Relaxed structures: Sc4SiGe3

The Ge and Si atoms of Sc4SiGe3 were arranged in different patterns on the sites that they share. All patterns used one cell of 16 atoms with 8 of these sites, and the atoms and the lattice relaxed.

Sc4SiGe3 (Cm), Imm2 order, relaxed in r2SCAN (VASP):
{"group": "Cm", "cell": {"a": 10.813, "b": 7.482, "c": 4.014, "beta": 111.76}, "sites": [["Ge", "2a", 0.2872, 0.5, 0.412], ["Ge", "4b", 0.4644, 0.2478, 0.5889], ["Sc", "2a", 0.0133, 0.5, 0.1378], ["Sc", "2a", 0.017, 0, 0.1416], ["Sc", "4b", 0.2403, 0.2465, 0.865], ["Si", "2a", 0.2928, 0, 0.4176]]}

Sc4SiGe3 (Cm), Imm2 order, relaxed in PBEsol (VASP):
{"group": "Cm", "cell": {"a": 10.719, "b": 7.423, "c": 3.972, "beta": 111.72}, "sites": [["Ge", "2a", 0.287, 0.5, 0.412], ["Ge", "4b", 0.4647, 0.2481, 0.589], ["Sc", "2a", 0.0132, 0.5, 0.1376], ["Sc", "2a", 0.0169, 0, 0.1414], ["Sc", "4b", 0.2404, 0.2464, 0.8651], ["Si", "2a", 0.2925, 0, 0.4173]]}

Sc4SiGe3 (P-1), P-1 order with 50% unlike pairs, relaxed in PBEsol (VASP):
{"group": "P-1", "cell": {"a": 6.52, "b": 6.522, "c": 7.945, "alpha": 72.24, "beta": 72.23, "gamma": 69.39}, "sites": [["Ge", "2i", 0.2137, 0.9652, 0.205], ["Ge", "2i", 0.2159, 0.9604, 0.7059], ["Ge", "2i", 0.2899, 0.5346, 0.2941], ["Sc", "2i", 0.0097, 0.2635, 0.4311], ["Sc", "2i", 0.0132, 0.2664, 0.9306], ["Sc", "2i", 0.4863, 0.2402, 0.5705], ["Sc", "2i", 0.4873, 0.2406, 0.066], ["Si", "2i", 0.2897, 0.5412, 0.7923]]}

Sc4SiGe3 (P-1), P-1 order with 25% unlike pairs, relaxed in r2SCAN (VASP):
{"group": "P-1", "cell": {"a": 6.575, "b": 6.577, "c": 8.026, "alpha": 72.23, "beta": 72.23, "gamma": 69.35}, "sites": [["Ge", "2i", 0.2138, 0.4652, 0.4553], ["Ge", "2i", 0.2158, 0.4597, 0.9559], ["Ge", "2i", 0.285, 0.0366, 0.5447], ["Sc", "2i", 0.0097, 0.7627, 0.6842], ["Sc", "2i", 0.0135, 0.7671, 0.1776], ["Sc", "2i", 0.4864, 0.7405, 0.8191], ["Sc", "2i", 0.487, 0.7404, 0.3174], ["Si", "2i", 0.2955, 0.0397, 0.0412]]}

Sc4SiGe3 (P-1), P-1 order with 25% unlike pairs, relaxed in PBEsol (VASP):
{"group": "P-1", "cell": {"a": 6.519, "b": 6.521, "c": 7.944, "alpha": 72.26, "beta": 72.25, "gamma": 69.39}, "sites": [["Ge", "2i", 0.214, 0.4654, 0.4552], ["Ge", "2i", 0.2157, 0.4601, 0.9557], ["Ge", "2i", 0.2849, 0.0366, 0.5448], ["Sc", "2i", 0.0096, 0.7627, 0.6842], ["Sc", "2i", 0.0134, 0.767, 0.1775], ["Sc", "2i", 0.4865, 0.7406, 0.8192], ["Sc", "2i", 0.487, 0.7405, 0.3173], ["Si", "2i", 0.2947, 0.0394, 0.0415]]}
